Crystal record: BaCo4P12 (Im-3)

The starting structure is that of BaRu4As12 (Im-3), with Ru replaced by Co, and As replaced by P.

VASP relaxed the atoms and the lattice in PBE, with PBE PAW potentials (P, Co, Ba_sv_GW), a 520 eV cutoff, Gaussian smearing of 0.1 eV and 5×5×5 k-points along the computed cell's own vectors. The spins are collinear and spin–orbit coupling is left out, so no moment has an orbital part. An atom's moment is the part within a sphere round it, so the atoms' moments needn't add up to the cell's.

Computing times, on virtual CPUs of a shared Intel Xeon server
Method | k-points | Work | Runs | Total CPU time
PBE (VASP) | 5×5×5 | 1 cell of 17 atoms, relaxed | 4 | 42 min
A total includes any relaxation, mostly from another method's geometry, and further runs for band edges, spin states, other properties or references, whose cells and meshes can differ.

The PBE formation energy is against the pure elements, each relaxed by the same method, and has no fitted corrections. In a test on known compounds, such values lay typically 0.05 eV per atom from measured enthalpies, and over 0.18 in one case of ten. It doesn't show whether the crystal is stable against other compounds.

The crystal is cubic (Im-3). Its 17-atom cell in POSCAR format:
BaCo4P12
1.0
-3.9369 3.9369 3.9369
3.9369 -3.9369 3.9369
3.9369 3.9369 -3.9369
P Co Ba
12 4 1
Direct
0.8496 0.6434 0.493
0.1504 0.3566 0.507
0.1504 0.6434 0.7937
0.8496 0.3566 0.2063
0.6434 0.493 0.8496
0.3566 0.507 0.1504
0.6434 0.7937 0.1504
0.3566 0.2063 0.8496
0.493 0.8496 0.6434
0.507 0.1504 0.3566
0.2063 0.8496 0.3566
0.7937 0.1504 0.6434
0.5 0.5 0.5
0.5 0 0
0 0.5 0
0 0 0.5
0 0 0

Spin moments in μB, in the same order of atoms:
PBE: 0.00 0.00 0.00 0.00 0.00 0.00 0.00 0.00 0.00 0.00 0.00 0.00 0.00 0.00 0.00 0.00 0.00

Property | Method and value
Net spin moment of the 17-atom cell | PBE gives 0.00 μB
Formation energy | PBE gives −0.536 eV/atom
Volume | PBE gives 14.36 Å³ per atom

In PBE the state given has no atom with a moment of 0.1 μB or more, and no gap or one of under 0.1 eV. Its spins started with sizes of 2.5 μB on Co. The crystal was first relaxed from a start with parallel spins, and two other patterns of signs were then tried at that geometry. Both ended with much the same moments as the first. An order that wasn't tried may lie lower. The relaxation kept the symmetry of the atoms and their starting spins. Any distortions of under 0.02 Å were then averaged out.